Relaxed structures: Cd3Hg2Se2Te3

One point defect at a time was put into Cd3Hg2Se2Te3: Te-on-Se antisite (next to 4 Cd); Se vacancy (next to 1 Cd and 3 Hg). The perfect cell has 30 atoms. Its lattice was held, and the atoms relaxed.

Cd3Hg2Se2Te3 (Cm), relaxed in PBEsol (Quantum ESPRESSO):
{"group": "Cm", "cell": {"a": 7.789, "b": 4.497, "c": 18.488, "beta": 98.07}, "sites": [["Cd", "2a", 0.1981, 0, 0.594], ["Cd", "2a", 0.295, 0.5, 0.385], ["Cd", "2a", 0.4001, 0, 0.2014], ["Hg", "2a", 0.0054, 0, 0.016], ["Hg", "2a", 0.1013, 0.5, 0.8035], ["Se", "2a", 0.2468, 0.5, 0.2413], ["Se", "2a", 0.3523, 0, 0.0569], ["Te", "2a", 0.0502, 0.5, 0.6501], ["Te", "2a", 0.147, 0, 0.4411], ["Te", "2a", 0.4538, 0.5, 0.8608]]}

A neutral Te-on-Se antisite (next to 4 Cd) in Cd3Hg2Se2Te3 (Cm), 30-atom cell, relaxed in PBEsol (Quantum ESPRESSO):
30
Lattice="0 -7.789 0 -6.7455 3.8945 0 2.2485 -1.2982 -18.3046" pbc="T T T"
Te -0.01 -5.197 -15.738
Te -2.249 -1.287 -15.738
Te -4.49 2.592 -15.748
Hg -4.497 -2.599 -14.723
Hg 0.002 -2.595 -14.723
Hg -2.253 1.301 -14.682
Te -4.497 -2.61 -11.92
Te 0.012 -2.59 -11.92
Te -2.26 1.305 -11.891
Cd -2.232 -3.878 -10.901
Cd -4.504 -0.022 -10.901
Cd -0.007 0.004 -10.901
Te -2.224 -3.879 -8.111
Te -4.498 -0.029 -8.111
Te -0.024 0.014 -8.111
Cd -4.497 2.596 -7.2
Cd -0.001 -5.193 -7.057
Cd -2.249 -1.297 -7.057
Se 0.002 -5.194 -4.428
Se -2.246 -1.299 -4.428
Te -4.495 2.595 -4.422
Cd -0.097 -2.655 -3.628
Cd -4.495 -2.483 -3.628
Cd -2.148 1.24 -3.627
Se -4.497 -2.574 -0.993
Se -0.019 -2.608 -0.993
Se -2.232 1.289 -0.992
Hg -2.267 -3.904 -0.267
Hg -4.498 0.021 -0.267
Hg 0.016 -0.009 -0.277

A neutral Se vacancy (next to 1 Cd and 3 Hg) in Cd3Hg2Se2Te3 (Cm), 30-atom cell, relaxed in PBEsol (Quantum ESPRESSO):
29
Lattice="0 -7.789 0 -6.7455 3.8945 0 2.2485 -1.2982 -18.3046" pbc="T T T"
Te -4.719 2.725 -16.136
Te -0.049 -5.147 -15.656
Te -2.312 -1.279 -15.656
Hg -2.523 1.457 -15.016
Hg -4.537 -2.705 -14.657
Hg 0.074 -2.508 -14.657
Te -2.232 1.289 -12.088
Te -4.489 -2.612 -11.861
Te 0.017 -2.596 -11.861
Cd -2.234 -3.979 -10.906
Cd -4.416 0.03 -10.906
Cd -0.033 0.019 -10.873
Te -2.141 -3.965 -8.075
Te -4.382 -0.057 -8.075
Te 0.142 -0.082 -8.045
Cd 0.113 -5.263 -7.053
Cd -2.131 -1.361 -7.053
Cd -4.342 2.507 -6.953
Se 0.191 -5.294 -4.4
Se -2.065 -1.413 -4.4
Se -4.261 2.46 -4.289
Cd -4.295 -2.675 -3.596
Cd 0.17 -2.732 -3.596
Cd -1.994 1.151 -3.582
Se -4.567 -2.816 -0.976
Se -6.591 1.469 -0.976
Hg -1.057 0.61 -0.933
Hg -2.149 -3.094 -0.033
Hg -5.14 -0.487 -0.033
